Computed properties of C12H16Cl2AgN4O8 (P-1)

This crystal was modelled from C12H16Cl2CuN4O8 (P-1) by replacing Cu by Ag.

How was it computed?
Our DFT code relaxed the cell in r2SCAN+D3(BJ), with our DFT code's soft PAW datasets, plane waves to 500 eV, Gaussian smearing of 0.1 eV. A copy was also relaxed with the hybrid HSE06+D3(BJ) (our DFT code).

Computing times, on virtual CPUs of a shared Intel Xeon server
Method | k-points | One run
r2SCAN+D3(BJ) (our DFT code) | 4×4×4 | 2.9 min on 2 CPUs
r2SCAN (VASP) | 4×4×4 | not given
SCAN+rVV10 (VASP) | 4×4×4 | not given
HSE06+D3(BJ) (our DFT code) | 4×4×4 | 2.6 min on 8 CPUs
One run is the wall time to compute the 43-atom cell from scratch, at fixed geometry with those k-points, plus any analysis of its bands, orbitals and charges, which differs between methods.

The formation energy's elemental references include diamond-cubic C. HSE06+D3(BJ) (our DFT code): In tests on layered crystals, this functional made a layer's own lattice about 1% too small, and put the layers about 3% too close. HSE06+D3(BJ) tends to make a metal's bands too wide and its moments too large, so a GGA is often nearer to measurement. The density of states is a broadened average over interpolated bands, and can be 20% or more from the value at the Fermi level itself.

What does the calculation predict?
Property | Method and value
Formation energy (eV/atom) | r2SCAN+D3(BJ) gives −0.132, HSE06+D3(BJ) gives −0.092
Volume per atom (Å³) | r2SCAN+D3(BJ) gives 9.71, HSE06+D3(BJ) gives 9.93
Density of states within 0.4 eV of E_F (states/eV per atom) | r2SCAN+D3(BJ) gives 0.07, HSE06+D3(BJ) gives 0.07

It has no band gap in r2SCAN+D3(BJ), and the states at the Fermi level are mainly N p and Ag d. It has none in HSE06+D3(BJ) either. Local-orbital LDA in the program SIESTA disagrees on the volume per atom, giving 8.93 Å³.

What is known of its stability?
At 0 K, r2SCAN+D3(BJ) finds no imaginary vibration at the zone centre.

Where are the atoms?
data_C12H16Cl2AgN4O8
_symmetry_space_group_name_H-M 'P-1'
_symmetry_Int_Tables_number 2
_cell_length_a 7.721
_cell_length_b 7.779
_cell_length_c 7.801
_cell_angle_alpha 109.66
_cell_angle_beta 97.3
_cell_angle_gamma 103.75
loop_
_atom_site_label
_atom_site_fract_x
_atom_site_fract_y
_atom_site_fract_z
H1 0.266 0.093 0.3203
H2 0.3596 0.0832 0.1414
H3 0.0414 0.814 0.2994
H4 0.0959 0.4983 0.6756
H5 0.6552 0.252 0.0585
H6 0.4481 0.6747 0.2167
H7 0.4515 0.4101 0.3329
H8 0.2287 0.3877 0.3704
C1 0.0652 0.2996 0.8119
C2 0.1431 0.4728 0.7988
C3 0.719 0.3893 0.0532
C4 0.3389 0.5708 0.101
C5 0.2547 0.3938 0.1048
C6 0.3066 0.3386 0.2663
N1 0.119 0.2636 0.9624
N2 0.2641 0.13 0.207
O1 0.3911 0.0005 0.8319
O2 0.9136 0.1651 0.3433
O3 0.2878 0.0393 0.5532
O4 0.6675 0.2559 0.4592
Cl1 0.7255 0.0959 0.3556
Ag1 0 0 0